Relaxed structures: MnPtSb

Films of MnPtSb with (110) faces were cut to different thicknesses. Each has the bulk's composition, and bare surfaces. The in-plane lattice was held at the bulk's, and all atoms relaxed.

The (110) surface of MnPtSb (F-43m), 4.3 Å film, spin-polarized, relaxed in PBEsol (VASP):
6
Lattice="6.1405 0 0 0 4.342 0 0 0 15.171" pbc="T T F"
Sb 3.023 2.171 6.331
Pt 1.485 0 6.683
Mn 0.098 2.171 6.66
Mn 3.168 0 8.511
Pt 4.555 2.171 8.488
Sb 6.093 0 8.84

The (110) surface of MnPtSb (F-43m), 6.5 Å film, spin-polarized, relaxed in PBEsol (VASP):
9
Lattice="6.1405 0 0 0 4.342 0 0 0 17.3421" pbc="T T F"
Sb 3.115 2.171 6.32
Mn 0.067 2.171 6.634
Pt 1.537 0 6.665
Mn 3.06 0 8.671
Sb 6.016 0 8.671
Pt 4.515 2.171 8.671
Pt 1.537 0 10.677
Mn 0.067 2.171 10.708
Sb 3.115 2.171 11.023

The (110) surface of MnPtSb (F-43m), 8.7 Å film, spin-polarized, relaxed in PBEsol (VASP):
12
Lattice="6.1405 0 0 0 4.342 0 0 0 19.5131" pbc="T T F"
Sb 3.13 2.171 6.312
Pt 1.58 0 6.685
Mn 0.097 2.171 6.65
Mn 3.043 0 8.706
Sb 6.05 0 8.681
Pt 4.522 2.171 8.66
Sb 2.98 2.171 10.832
Mn 6.113 2.171 10.807
Pt 1.452 0 10.853
Pt 4.65 2.171 12.828
Mn 3.167 0 12.863
Sb 0.059 0 13.201

The (110) surface of MnPtSb (F-43m), 10.9 Å film, spin-polarized, relaxed in PBEsol (VASP):
15
Lattice="6.1405 0 0 0 4.342 0 0 0 21.6842" pbc="T T F"
Sb 3.157 2.171 6.315
Mn 0.109 2.171 6.639
Pt 1.589 0 6.671
Mn 3.056 0 8.7
Sb 6.065 0 8.665
Pt 4.55 2.171 8.677
Pt 1.449 0 10.842
Sb 3.007 2.171 10.842
Mn 6.08 2.171 10.842
Mn 3.056 0 12.984
Sb 6.065 0 13.02
Pt 4.55 2.171 13.007
Pt 1.589 0 15.013
Mn 0.109 2.171 15.045
Sb 3.157 2.171 15.369
